Magnetic moments of TiMnO3F2 (P21/m)

The starting structure is that of CuWO3F2 (P21/m), with Cu replaced by Mn, and W replaced by Ti.

VASP relaxed the atoms and the lattice in PBE+U, with PBE PAW potentials (O, F, Ti_pv, Mn_pv), a 520 eV cutoff, Gaussian smearing of 0.05 eV, U = 3.9 eV on Mn d and 7×2×5 k-points along the computed cell's own vectors. r2SCAN was run once at that geometry, with no U, from the same starting spins. The spins are collinear and spin–orbit coupling is left out, so no moment has an orbital part. An atom's moment is the part within a sphere round it, so the atoms' moments needn't add up to the cell's. In a test, such moments on V to Ni lay typically 0.2 to 0.4 μB from measured ordered moments. In a test, a search of spin orders like the one below ended with antiparallel spins for three in four known antiferromagnets, and with parallel ones for seven in eight ferromagnets.

Computing times, on virtual CPUs of a shared Intel Xeon server
Method | k-points | Work | Runs | Total CPU time
PBE+U (VASP) | 7×2×5 | 1 cell of 14 atoms, relaxed | 17 | 9.9 h
r2SCAN (VASP) | 7×2×5 | 1 cell of 14 atoms, fixed geometry | 1 | 77 min
A total includes any relaxation, mostly from another method's geometry, and further runs for band edges, spin states, other properties or references, whose cells and meshes can differ.

In a metal, r2SCAN tends to overstate moments. The PBE+U formation energy is against the pure elements, each relaxed by the same method but with no U on Mn. It includes the fitted corrections of Wang et al. (2021) that the Materials Project uses: −0.687 eV for each O, −0.462 eV for each F and −1.668 eV for each Mn. In a test on known compounds, such values lay typically 0.05 eV per atom from measured enthalpies, and over 0.18 in one case of ten. It doesn't show whether the crystal is stable against other compounds.

The crystal is monoclinic, P21/m (No. 11), with a = 3.660 Å, b = 9.859 Å, c = 5.271 Å, β = 106.2°. These and the sites are of the conventional cell, and the computed one has 14 atoms.

Element | Site | Position | Spin moment in PBE+U (μB) | Spin moment in r2SCAN (μB)
O | 4f | 0.8857, 0.1122, 0.2166 | −0.27 | −0.24
O | 2e | 0.2538, 1/4, 0.8891 | −0.24 | −0.23
F | 4f | 0.3496, 0.6000, 0.3496 | −0.01 | 0.01
Ti | 2e | 0.2133, 3/4, 0.0270 | 0.12 | 0.15
Mn | 2c | 0, 0, 1/2 | 3.71 | 3.51

Net spin moment of the 14-atom cell: PBE+U gives 6.00 μB, r2SCAN gives 6.00 μB
Formation energy: PBE+U gives −2.641 eV/atom
Volume: PBE+U gives 13.05 Å³ per atom

In PBE+U the state given has parallel spins, and no gap or one of under 0.1 eV. Its spins started with sizes of 0.6 μB on Ti and 5 μB on Mn. The crystal was first relaxed from a start with parallel spins, and two other patterns of signs were then tried at that geometry. The first state is the one given. The nearest other had antiparallel spins that cancel, and lay 40 meV per atom of Mn above it. An order that wasn't tried may lie lower. The relaxation kept the symmetry of the atoms and their starting spins. Any distortions of under 0.02 Å were then averaged out.